Relaxed structures: GeSi7

In GeSi7, one Si atom in 28 (site 1 of 7) was replaced by B, P or As. All runs used one cell of 32 atoms, in which the atoms and the lattice relaxed.

B substituting for Si (site 1 of 7) in GeSi7 (Pm), 1 in 28, relaxed in r2SCAN:
32
Lattice="-6.3225 0 6.6082 6.3246 0 6.6102 6.3235 7.6018 0.001" pbc="T T T"
Si -0.41 0.039 2.198
Si 3.558 3.784 2.207
Si -3.644 0.025 4.421
Si 2.8 0.04 4.427
Si 0.437 3.802 4.384
Si 2.8 3.761 4.427
Si 6.761 7.601 4.385
Si 6.627 3.592 4.534
Si -2.745 1.9 5.502
Si -0.401 1.9 5.476
Si 3.823 1.9 5.5
B 5.898 1.9 5.476
Si -0.406 5.735 5.467
Si 3.555 5.717 5.492
Si 5.918 5.668 5.468
Si 9.878 5.685 5.493
Ge 6.643 1.9 7.465
Si -3.596 1.9 7.678
Ge 0.447 1.9 7.691
Si 2.844 1.9 7.657
Ge 0.396 5.68 7.724
Si 2.79 5.696 7.71
Ge 6.72 5.723 7.725
Si 9.114 5.707 7.711
Si -2.764 0.017 8.815
Si 3.56 0.008 8.847
Si 3.56 3.793 8.847
Si 5.914 3.762 8.808
Si -0.412 0.035 8.9
Si -0.412 3.766 8.9
Si 2.681 3.776 11.031
Si 0.305 0.209 11.142

B substituting for Si (site 1 of 7) in GeSi7 (Pm), 1 in 28, relaxed in PBEsol:
32
Lattice="-6.3071 0 6.5905 6.3089 0 6.5921 6.308 7.5882 0.0008" pbc="T T T"
Si -0.408 0.043 2.191
Si 3.548 3.776 2.2
Si -3.644 0.025 4.411
Si 0.441 -0.001 4.372
Si 2.798 0.044 4.419
Si 0.441 3.795 4.372
Si 2.798 3.75 4.419
Si 6.604 3.578 4.53
Si -0.404 5.725 5.446
Si 5.904 5.658 5.447
Si -2.739 1.897 5.485
Si -0.401 1.897 5.457
Si 3.826 1.897 5.483
B 5.884 1.897 5.461
Si 3.546 5.71 5.473
Si 9.854 5.673 5.474
Ge 6.622 1.897 7.435
Si 2.842 1.897 7.633
Si -3.592 1.897 7.658
Ge 0.449 1.897 7.671
Ge 0.394 5.668 7.703
Si 2.786 5.685 7.689
Ge 6.702 5.714 7.704
Si 9.094 5.698 7.69
Si -2.759 0.018 8.791
Si 3.55 0.009 8.826
Si 3.55 3.785 8.826
Si 5.901 3.751 8.783
Si -0.41 0.036 8.88
Si -0.41 3.758 8.88
Si 2.665 3.769 11.003
Si 0.297 0.216 11.12

P substituting for Si (site 1 of 7) in GeSi7 (Pm), 1 in 28, relaxed in r2SCAN:
32
Lattice="-6.335 0 6.6801 6.3468 0 6.6914 6.3409 7.6787 0.0056" pbc="T T T"
Si 3.573 3.84 2.232
Si 5.92 7.661 2.268
Si 0.417 3.842 4.449
Si 2.789 3.847 4.449
Si -3.59 0.011 4.459
Si 6.72 3.83 4.458
Si 6.757 7.676 4.455
Si 9.13 7.671 4.454
Si -0.398 1.92 5.535
P 5.936 1.92 5.545
Si -2.769 1.92 5.562
Si 3.584 1.92 5.556
Si 9.901 5.75 5.573
Si -0.414 5.759 5.553
Si 3.56 5.768 5.568
Si 5.926 5.759 5.559
Si -3.526 1.92 7.789
Ge 0.434 1.92 7.777
Si 2.85 1.92 7.801
Ge 6.745 1.92 7.836
Ge 0.41 5.747 7.809
Si 2.814 5.757 7.803
Ge 6.75 5.771 7.815
Si 9.155 5.761 7.808
Si -2.762 -0.001 8.913
Si -0.41 0.023 8.942
Si -0.41 3.816 8.942
Si 3.572 3.844 8.938
Si 9.912 7.674 8.943
Si 5.926 3.857 8.954
Si 0.385 0.009 11.138
Si 2.757 3.829 11.15

P substituting for Si (site 1 of 7) in GeSi7 (Pm), 1 in 28, relaxed in PBEsol:
32
Lattice="-6.3171 0 6.6617 6.3259 0 6.6701 6.3215 7.6757 0.0042" pbc="T T T"
Si 3.558 3.838 2.222
Si 5.9 7.656 2.259
Si -3.583 0.011 4.449
Si 0.419 0 4.435
Si 0.419 3.838 4.435
Si 2.785 3.846 4.436
Si 9.107 7.668 4.441
Si 6.694 3.829 4.451
Si -2.761 1.919 5.541
Si -0.396 1.919 5.515
Si 3.576 1.919 5.54
P 5.918 1.919 5.529
Si -0.414 5.751 5.534
Si 3.547 5.768 5.548
Si 5.908 5.763 5.538
Si 9.868 5.745 5.553
Si -3.517 1.919 7.762
Ge 0.433 1.919 7.753
Si 2.844 1.919 7.779
Ge 6.717 1.919 7.806
Ge 0.406 5.741 7.787
Si 2.806 5.754 7.778
Ge 6.727 5.772 7.791
Si 9.128 5.759 7.783
Si -2.76 0 8.884
Si -0.411 0.026 8.917
Si -0.411 3.812 8.917
Si 3.555 3.844 8.913
Si 5.904 3.857 8.924
Si 9.877 7.67 8.917
Si 0.377 0.008 11.113
Si 2.743 3.827 11.119

As substituting for Si (site 1 of 7) in GeSi7 (Pm), 1 in 28, relaxed in r2SCAN:
32
Lattice="-6.354 0 6.694 6.3653 0 6.7047 6.3596 7.7039 0.0054" pbc="T T T"
Si 3.588 3.858 2.243
Si 5.939 7.68 2.284
Si 6.772 3.907 4.428
Si 0.403 3.856 4.469
Si 2.776 3.867 4.457
Si 2.777 7.702 4.466
Si 6.763 7.7 4.475
Si 9.136 7.689 4.462
Si -2.787 1.926 5.572
Si -0.407 1.926 5.551
Si 3.515 1.926 5.569
As 5.956 1.926 5.563
Si -0.416 5.773 5.563
Si 3.576 5.781 5.579
Si 5.944 5.783 5.568
Si 9.936 5.775 5.584
Si -3.519 1.926 7.818
Ge 0.419 1.926 7.803
Si 2.836 1.926 7.825
Ge 0.416 5.777 7.814
Si 2.825 5.778 7.817
Ge 6.776 5.779 7.82
Si 9.185 5.778 7.822
Ge 6.795 1.926 7.924
Si -0.409 0.005 8.945
Si -0.409 3.847 8.945
Si 3.587 3.856 8.946
Si 3.593 7.698 8.942
Si 5.945 3.876 8.983
Si 9.947 7.7 8.952
Si 6.777 7.649 11.127
Si 2.782 3.854 11.165

As substituting for Si (site 1 of 7) in GeSi7 (Pm), 1 in 28, relaxed in PBEsol:
32
Lattice="-6.3373 0 6.6808 6.3467 0 6.6898 6.342 7.695 0.0045" pbc="T T T"
Si 3.575 3.853 2.236
Si 5.921 7.669 2.279
Si 2.77 3.863 4.447
Si 6.751 3.904 4.42
Si 0.403 3.85 4.46
Si 2.768 7.694 4.458
Si 6.745 7.692 4.464
Si 9.112 7.68 4.452
Si -0.405 1.924 5.536
Si -2.779 1.924 5.558
Si 3.503 1.924 5.557
As 5.94 1.924 5.551
Si -0.415 5.763 5.55
Si 3.564 5.775 5.566
Si 5.926 5.779 5.555
Si 9.906 5.768 5.57
Si -3.508 1.924 7.799
Ge 0.418 1.924 7.785
Si 2.83 1.924 7.81
Ge 0.414 5.769 7.798
Si 2.819 5.771 7.8
Ge 6.756 5.774 7.803
Si 9.161 5.771 7.804
Ge 6.773 1.924 7.906
Si -0.41 0.007 8.927
Si -0.41 3.84 8.927
Si 3.573 3.853 8.929
Si 3.58 7.689 8.922
Si 9.915 7.69 8.933
Si 5.926 3.874 8.964
Si 2.773 3.848 11.143
Si 6.756 7.639 11.105
